Computed properties of Ca2In3MnS8 (R-3m)

Ca2In3MnS8 was modelled from Mg2In3MnS8 (R-3m) by replacing Mg by Ca.

We optimised the atoms and lattice with plane-wave r2SCAN in VASP, keeping the symmetry. For comparison we relaxed it with PBEsol (GPAW), the machine-learned potential SevenNet-l3i5 and LDA (VASP).

Computing times, on virtual CPUs of a shared Intel Xeon server
Method | k-points | One run
r2SCAN (VASP) | 5×5×5 | not given
PBEsol (GPAW) | 5×5×5 | 5.5 min on 8 CPUs
LDA (VASP) | 5×5×5 | not given
HSE06 (VASP) | 3×3×3 | not given
SevenNet-l3i5 | n/a | 1.3 s on 1 CPU
PBEsol+DMFT (w2dynamics) | 6×6×6 | not given
One run is the wall time to compute the 14-atom cell from scratch, at fixed geometry with those k-points, plus any analysis of its bands, orbitals and charges, which differs between methods. DMFT's k-points and times are for primitive cells, which can have fewer atoms, and one run covers its bands and all the iterations of its loop.

A machine-learned potential finds that this structure, once disturbed, distorts and gains at least 7 meV per atom. r2SCAN tends to overstate a metal's moments. The formation energy's elemental references include antiferromagnetic fcc Mn and the S8 molecule. Optical values are for the mean permittivity over polarisations, from direct transitions, broadened by 0.1 eV or more, and lack excitons, local fields and phonons. They have a k-mesh of their own (8×8×8), which can leave them a few per cent off. In tests on transparent crystals, the index at 589 nm was typically 11% too high in PBEsol and 6% too high in r2SCAN. Where d or f shells are partly filled, semilocal DFT can put their empty levels several eV too low, or make an insulator a metal, and the spectrum is then far off. In tests on known crystals, the index and extinction at 193 nm were typically 0.1 off, and at times 0.6. The spins were started parallel, and another order may lie lower.

The crystal is trigonal, R-3m (No. 166, hexagonal axes), with a = 7.861 Å, c = 18.879 Å. Its sites are Ca 6c (0, 0, 0.3779); S 6c (0, 0, 0.2375), 18h (0.1444, 0.2889, 0.0836); Mn 3a (0, 0, 0); In 9d (0, 1/2, 1/2).

Property | r2SCAN | PBEsol | SevenNet-l3i5 | LDA
Formation energy (eV/atom) | −1.168 | −0.945 | −0.931 | n/a
Spin moment per atom (μB) | 0.29 | 0.29 | n/a | 0.14
Volume per atom (Å³) | 24.05 | 23.36 | 24.23 | n/a
Reflectance at 589 nm (%) | 18.6 | 24.1 | n/a | n/a
Refractive index at 589 nm | 2.49 | 2.81 | n/a | n/a
Extinction coefficient at 193 nm | 1.71 | 1.92 | n/a | n/a

It has no band gap in r2SCAN, and the states at the Fermi level are mainly S p and Mn d. Dynamical mean-field theory (PBEsol+DMFT in w2dynamics; U = 6 eV and J = 0.76 eV on Mn d; a static U of 3 eV on S p) describes the paramagnet at 600 K. Such results depend on U and J, and some true Mott insulators stay metals. The paramagnet is a bad metal with frozen moments, and no quasiparticles at the Fermi level. It has unscreened d moments of up to 4.1 μB.

At 0 K, SevenNet-l3i5 finds no imaginary vibration at the zone centre.